V4W5 (I4/mmm)

The starting structure is a calculated one from the Alexandria database (agm005537065).

We optimised the atoms and lattice with plane-wave r2SCAN in our DFT code, keeping the symmetry. For comparison we relaxed it with PBEsol (our DFT code), the machine-learned potential SevenNet-l3i5 and the hybrid HSE06 (our DFT code).

Computing times, on virtual CPUs of a shared AMD EPYC server
Method | k-points | One run
r2SCAN (our DFT code) | 11×11×11 | 81 s on 2 CPUs
r2SCAN (VASP) | 11×11×11 | not given
PBEsol (our DFT code) | 11×11×11 | 43 s on 2 CPUs
TM (VASP) | 11×11×11 | not given
r2SCAN+SOC (our DFT code) | 11×11×11 | 47 s on 8 CPUs
HSE06 (our DFT code) | 10×10×10 | 59 s on 16 CPUs
HSE12 (our DFT code) | 10×10×10 | 65 s on 16 CPUs
SevenNet-l3i5 | n/a | under 1 s on 1 CPU
One run is the wall time to compute the 9-atom cell from scratch, at fixed geometry with those k-points, plus any analysis of its bands, orbitals and charges, which differs between methods.

HSE06 tends to make a metal's bands too wide and its moments too large, so a GGA is often nearer to measurement. The density of states is a broadened average over interpolated bands, and can be 20% or more from the value at the Fermi level itself.

The crystal is tetragonal, I4/mmm (No. 139), with a = 9.235 Å, c = 3.090 Å. Its sites are V 8h (0.334, 0.334, 0); W 2a (0, 0, 0), 8i (0, 0.330, 0).

Property | Method and value
Formation energy (eV/atom) | r2SCAN gives −0.081, PBEsol gives −0.084, SevenNet-l3i5 gives −0.103, HSE06 gives −0.089
Bulk modulus (GPa) | PBEsol gives 267
Density of states within 0.4 eV of E_F (states/eV per atom) | r2SCAN gives 0.77, PBEsol gives 0.76, HSE06 gives 0.64
Shear modulus (GPa) | PBEsol gives 89

At 0 K, PBEsol finds no imaginary vibration at the zone centre, though SevenNet-l3i5 finds it unstable against strain.